Crystal record: Pt5AuIn2 (I4/mmm)

Pt5AuIn2 was derived from Pd5AuIn2 (I4/mmm) by replacing Pd by Pt.

How was it computed?
r2SCAN: meta-GGA DFT (our DFT code), gave the structure
PBEsol: plane-wave DFT (our DFT code), relaxed for itself

Computing times, on virtual CPUs of a shared AMD EPYC server
Method | k-points | One run
r2SCAN (our DFT code) | 9×9×9 | 76 s on 1 CPU
PBEsol (our DFT code) | 9×9×9 | 53 s on 1 CPU
OFR2 (VASP) | 9×9×9 | not given
r2SCAN+SOC (our DFT code) | 9×9×9 | 98 s on 2 CPUs
HSE06 (our DFT code) | 7×7×7 | 39 s on 8 CPUs
One run is the wall time to compute the 8-atom cell from scratch, at fixed geometry with those k-points, plus any analysis of its bands, orbitals and charges, which differs between methods.

The resistivity is only the part that phonons cause in a perfect, ordered crystal, by the Boltzmann equation with harmonic phonons and no thermal expansion. In tests, half of 74 compounds measured 1.1 to 2 times r2SCAN's value, or 1.2 to 2.1 times PBEsol's, in part from their defects. A quarter measured more, carbides often several times as much, and a few about a third less than was computed. Spin-orbit coupling is left out, and can matter with Au or Pt: in tests with Ta, W, Re, Ir and Pt, leaving it out put the resistivity 4 to 36% low. The mean over directions is the inverse of the mean conductivity, and is near a polycrystal's value.

What does the calculation predict?
Property | Method and value
Formation energy (eV/atom) | r2SCAN gives −0.404, PBEsol gives −0.352
Volume per atom (Å³) | r2SCAN gives 16.46, PBEsol gives 16.18
Resistivity from phonons at 300 K (mean over directions), in μΩ cm | r2SCAN gives 20.19, PBEsol gives 21.14
Bulk modulus (GPa) | PBEsol gives 215

It has no band gap in r2SCAN, and the states at the Fermi level are mainly Pt d. It has none in HSE06 either.

What is known of its stability?
At 0 K, r2SCAN finds no imaginary vibration in a supercell of 64 atoms.

Where are the atoms?
data_Pt5AuIn2
_symmetry_space_group_name_H-M 'I4/mmm'
_symmetry_Int_Tables_number 139
_cell_length_a 5.735
_cell_length_b 5.735
_cell_length_c 8.007
_cell_angle_alpha 90
_cell_angle_beta 90
_cell_angle_gamma 90
loop_
_atom_site_label
_atom_site_fract_x
_atom_site_fract_y
_atom_site_fract_z
Pt1 0 0 0
Pt2 0.25 0.25 0.25
In1 0 0.5 0
Au1 0 0 0.5